InGa3Al4SbAs7 (P1)

InGa3Al4SbAs7 was derived from InGa3Al4As8 (C2; itself made from AlAs by substitution) by replacing 12.5% of the As by Sb in an ordered pattern.

Method
We optimised the atoms and lattice with plane-wave HSE06 in VASP. For comparison we relaxed it with r2SCAN (VASP).

Computing times, on virtual CPUs of a shared Intel Xeon server
Method | k-points | One run
HSE06 (VASP) | 2×2×2 | 5.8 min on 16 CPUs
r2SCAN (VASP) | 4×4×5 | 4.2 min on 12 CPUs
B1WC (VASP) | 2×2×3 | 4.5 min on 16 CPUs
One run is the wall time to compute the 16-atom cell from scratch, at fixed geometry with those k-points, plus any analysis of its bands, orbitals and charges, which differs between methods. Semilocal runs correct the energies, forces and stresses of HSE06 (VASP) for a coarse k-mesh, and a single run's time leaves them out.

Spin-orbit coupling is left out of the properties listed below, though the crystal holds Sb. The HSE06 k-mesh is coarse, which can put its gap about 0.05 eV off.

Structure
The crystal is triclinic (P1). Its primitive cell in extended XYZ format, in Å:
16
Lattice="5.7925 -5.7898 -0.0032 5.7947 5.792 -0.0023 -5.7964 -0.0006 5.788" pbc="T T T"
Al 0.058 -5.735 5.725
Al 2.838 -2.957 5.727
Al 2.836 -5.736 2.949
Al 2.9 -2.894 0.002
Ga 5.787 -2.89 2.884
Ga 0.042 -2.939 2.937
Ga 5.793 -0.006 0.004
Sb 4.34 4.35 1.436
As 1.395 1.501 1.393
As 1.452 4.34 4.342
As -1.45 1.444 4.34
As 4.399 1.508 4.398
As 1.394 -1.504 4.394
As 7.246 1.451 1.445
As 4.393 -1.502 1.388
In 2.901 0 2.895

Properties
Property | HSE06 | r2SCAN
Band gap (eV) | 1.24 | 0.83
Formation energy (eV/atom) | −0.481 | −0.470
Volume per atom (Å³) | 24.26 | 24.28

In HSE06 the gap is direct; the valence edge is mainly As p and Sb p; the conduction edge is mainly Ga s and As s. Local-orbital LDA in the program SIESTA disagrees on the band gap, giving 0.37 eV. PBEsol in the program VASP disagrees on the band gap, giving 0.37 eV.

Stability
At 0 K, the machine-learned potential PET-OMAD-S finds no imaginary vibration at the zone centre. Its HSE06 energy of mixing from InGa3Al4As8 and InGa3Al4Sb8 in the C2 structure is +16 meV/atom.